Relaxed structures: Ag2Te

Biaxial strain was applied to Ag2Te in the (001) plane. Positive strain is tensile. The atoms and the rest of the lattice relaxed, so that the only stress is the imposed one.

Ag2Te (P21/c), -1.5% biaxial strain in the (001) plane, relaxed in r2SCAN:
{"group": "P2_1/c", "cell": {"a": 7.882, "b": 4.43, "c": 9.141, "beta": 121.3}, "sites": [["Ag", "4e", 0.0351, 0.1171, 0.6594], ["Ag", "4e", 0.3356, 0.6357, 0.8439], ["Te", "4e", 0.2715, 0.1415, 0.0294]]}

Ag2Te (P21/c), -1.5% biaxial strain in the (001) plane, relaxed in PBEsol:
{"group": "P2_1/c", "cell": {"a": 7.722, "b": 4.337, "c": 9.075, "beta": 121.68}, "sites": [["Ag", "4e", 0.0373, 0.1171, 0.6596], ["Ag", "4e", 0.3333, 0.6302, 0.8435], ["Te", "4e", 0.2749, 0.1348, 0.032]]}

Ag2Te (P21/c), -0.75% biaxial strain in the (001) plane, relaxed in r2SCAN:
{"group": "P2_1/c", "cell": {"a": 7.942, "b": 4.464, "c": 9.1, "beta": 121.62}, "sites": [["Ag", "4e", 0.0337, 0.1173, 0.6591], ["Ag", "4e", 0.3351, 0.6401, 0.8454], ["Te", "4e", 0.272, 0.1443, 0.0304]]}

Ag2Te (P21/c), -0.75% biaxial strain in the (001) plane, relaxed in PBEsol:
{"group": "P2_1/c", "cell": {"a": 7.781, "b": 4.37, "c": 9.034, "beta": 122.08}, "sites": [["Ag", "4e", 0.036, 0.1199, 0.6591], ["Ag", "4e", 0.3321, 0.6349, 0.8442], ["Te", "4e", 0.2756, 0.1381, 0.033]]}

Ag2Te (P21/c), +0.75% biaxial strain in the (001) plane, relaxed in r2SCAN:
{"group": "P2_1/c", "cell": {"a": 8.062, "b": 4.531, "c": 9.012, "beta": 122.19}, "sites": [["Ag", "4e", 0.0307, 0.1166, 0.6587], ["Ag", "4e", 0.3349, 0.649, 0.8485], ["Te", "4e", 0.2727, 0.1495, 0.0325]]}

Ag2Te (P21/c), +0.75% biaxial strain in the (001) plane, relaxed in PBEsol:
{"group": "P2_1/c", "cell": {"a": 7.899, "b": 4.436, "c": 8.957, "beta": 122.91}, "sites": [["Ag", "4e", 0.033, 0.1246, 0.6579], ["Ag", "4e", 0.3301, 0.6439, 0.8458], ["Te", "4e", 0.277, 0.1445, 0.0352]]}

Ag2Te (P21/c), +1.5% biaxial strain in the (001) plane, relaxed in r2SCAN:
{"group": "P2_1/c", "cell": {"a": 8.123, "b": 4.565, "c": 8.964, "beta": 122.42}, "sites": [["Ag", "4e", 0.0291, 0.1141, 0.6588], ["Ag", "4e", 0.3354, 0.6534, 0.8506], ["Te", "4e", 0.273, 0.1521, 0.0337]]}

Ag2Te (P21/c), +1.5% biaxial strain in the (001) plane, relaxed in PBEsol:
{"group": "P2_1/c", "cell": {"a": 7.957, "b": 4.469, "c": 8.921, "beta": 123.35}, "sites": [["Ag", "4e", 0.0312, 0.1267, 0.6572], ["Ag", "4e", 0.3293, 0.6482, 0.8466], ["Te", "4e", 0.2778, 0.1475, 0.0365]]}

Ag2Te (P21/c), +1.5% biaxial strain in the (001) plane, other dimensions held, relaxed in r2SCAN:
{"group": "P2_1/c", "cell": {"a": 8.122, "b": 4.565, "c": 9.102, "beta": 122.38}, "sites": [["Ag", "4e", 0.0315, 0.112, 0.6594], ["Ag", "4e", 0.3354, 0.6469, 0.8497], ["Te", "4e", 0.2714, 0.1525, 0.031]]}

Ag2Te (P21/c), +1.5% biaxial strain in the (001) plane, other dimensions held, relaxed in PBEsol:
{"group": "P2_1/c", "cell": {"a": 7.957, "b": 4.469, "c": 9.035, "beta": 122.89}, "sites": [["Ag", "4e", 0.0335, 0.121, 0.6586], ["Ag", "4e", 0.3307, 0.642, 0.8467], ["Te", "4e", 0.2756, 0.1465, 0.0338]]}
